Computed properties of Mg3CdO2S2 (C2)

This crystal was derived from Zn2OS (I-42d) by replacing 75% of the Zn by Mg in an ordered pattern, then replacing Zn by Cd.

Method
r2SCAN: meta-GGA DFT (our DFT code), gave the structure
HSE06: hybrid DFT (our DFT code), at the r2SCAN geometry
PBEsol: plane-wave DFT (our DFT code), relaxed for itself

Computing times, on virtual CPUs of a shared AMD EPYC server
Method | k-points | One run
r2SCAN (our DFT code) | 7×7×7 | 1.9 min on 1 CPU
PBEsol (our DFT code) | 7×7×7 | 74 s on 1 CPU
r2SCAN-L (VASP) | 7×7×7 | not given
r2SCAN+rVV10 (our DFT code) | 7×7×7 | 60 s on 1 CPU
HSE06 (our DFT code) | 4×4×4 | 1.7 min on 1 CPU
DSH (our DFT code) | 4×4×4 | 2.2 min on 1 CPU
One run is the wall time to compute the 8-atom cell from scratch, at fixed geometry with those k-points, plus any analysis of its bands, orbitals and charges, which differs between methods. One run of DSH (our DFT code) leaves out the run for its permittivity.

The formation energy's elemental references include the S8 molecule.

Structure
The crystal is monoclinic (C2). Its primitive cell in JSON:
{"lattice_angstrom": [[-2.5782, 2.6081, 4.9392], [2.7342, -2.6081, 5.0249], [2.5782, 2.6081, -4.9392]], "species": ["O", "O", "S", "S", "Cd", "Mg", "Mg", "Mg"], "fractional": [[0.7536, 0.2209, 0.4934], [0.0226, 0.0291, 0.0328], [0.2322, 0.7563, 0.4968], [0.4904, 0.4937, 0.9759], [0.6848, 0.625, 0.5598], [0.3794, 0.9422, 0.0746], [0.0545, 0.125, 0.4295], [0.8824, 0.3078, 0.9372]]}

Properties
Property | Method and value
Band gap (eV) | r2SCAN gives 2.34, HSE06 gives 2.91, PBEsol gives 1.75
Formation energy (eV/atom) | r2SCAN gives −1.885, PBEsol gives −1.688
Volume per atom (Å³) | r2SCAN gives 17.25, PBEsol gives 17.14
Mean static permittivity | r2SCAN gives 7.7, PBEsol gives 8.3
Bulk modulus (GPa) | PBEsol gives 81

In r2SCAN the gap is indirect; the valence edge is mainly S p. The hybrid DSH in our DFT code disagrees on the band gap, giving 3.76 eV.

Stability
At 0 K, r2SCAN finds no imaginary vibration at the zone centre.